Relaxed structures: InGa2PAs2

The amount of S in InGa2PAs2 was varied, by putting it in place of one As atom (next to 1 Ga and 3 In) in cells of 54, 24 and 12 atoms. In each cell the atoms and the lattice relaxed.

S substituting for As (next to 1 Ga and 3 In) in InGa2PAs2 (P3m1), 5.56% S, relaxed in PBE:
{"group": "R3m", "cell": {"a": 12.351, "c": 30.279}, "sites": [["As", "3a", 0, 0, 0.1434], ["As", "3a", 0, 0, 0.476], ["As", "9b", 0.1106, 0.5553, 0.9179], ["As", "9b", 0.1106, 0.5553, 0.5834], ["As", "9b", 0.1109, 0.2217, 0.5843], ["As", "18c", 0.0016, 0.3337, 0.8097], ["Ga", "3a", 0, 0, 0.2254], ["Ga", "3a", 0, 0, 0.5578], ["Ga", "3a", 0, 0, 0.8921], ["Ga", "9b", 0.1107, 0.2213, 0.9996], ["Ga", "9b", 0.1107, 0.5554, 0.3334], ["Ga", "9b", 0.111, 0.5555, 0.0005], ["Ga", "18c", 0.0009, 0.334, 0.225], ["In", "9b", 0.2205, 0.1102, 0.1077], ["In", "9b", 0.221, 0.442, 0.4417], ["In", "9b", 0.2221, 0.1111, 0.4413], ["P", "9b", 0.2203, 0.1101, 0.6902], ["P", "9b", 0.2218, 0.4436, 0.0229], ["P", "9b", 0.222, 0.111, 0.0228], ["S", "3a", 0, 0, 0.8097]]}

S substituting for As (next to 1 Ga and 3 In) in InGa2PAs2 (P3m1), 12.5% S, relaxed in PBE:
{"group": "P3m1", "cell": {"a": 8.236, "c": 10.104}, "sites": [["As", "1c", "2/3", "1/3", 0.5774], ["As", "3d", 0.0046, 0.5023, 0.9027], ["As", "3d", 0.1666, 0.3332, 0.5827], ["Ga", "1a", 0, 0, 0.6578], ["Ga", "1c", "2/3", "1/3", 0.3294], ["Ga", "3d", 0.166, 0.332, 0.3347], ["Ga", "3d", 0.5006, 0.0012, 0.6564], ["In", "1b", "1/3", "2/3", 0.0155], ["In", "3d", 0.3386, 0.1693, 0.0089], ["P", "1b", "1/3", "2/3", 0.269], ["P", "3d", 0.3308, 0.1654, 0.263], ["S", "1a", 0, 0, 0.9055]]}

S substituting for As (next to 1 Ga and 3 In) in InGa2PAs2 (P3m1), 25% S, relaxed in PBE:
12
Lattice="2.0548 3.559 0 2.0548 -3.559 0 0 0 -20.391" pbc="T T T"
As 2.055 -1.186 -19.443
Ga 2.055 -1.186 -16.961
As 2.055 1.186 -16.146
Ga 2.055 1.186 -13.654
P 0 0 -12.925
In 0 0 -10.293
S 2.055 -1.186 -9.098
Ga 2.055 -1.186 -6.658
As 2.055 1.186 -5.904
Ga 2.055 1.186 -3.375
P 0 0 -2.692
In 0 0 -0.1
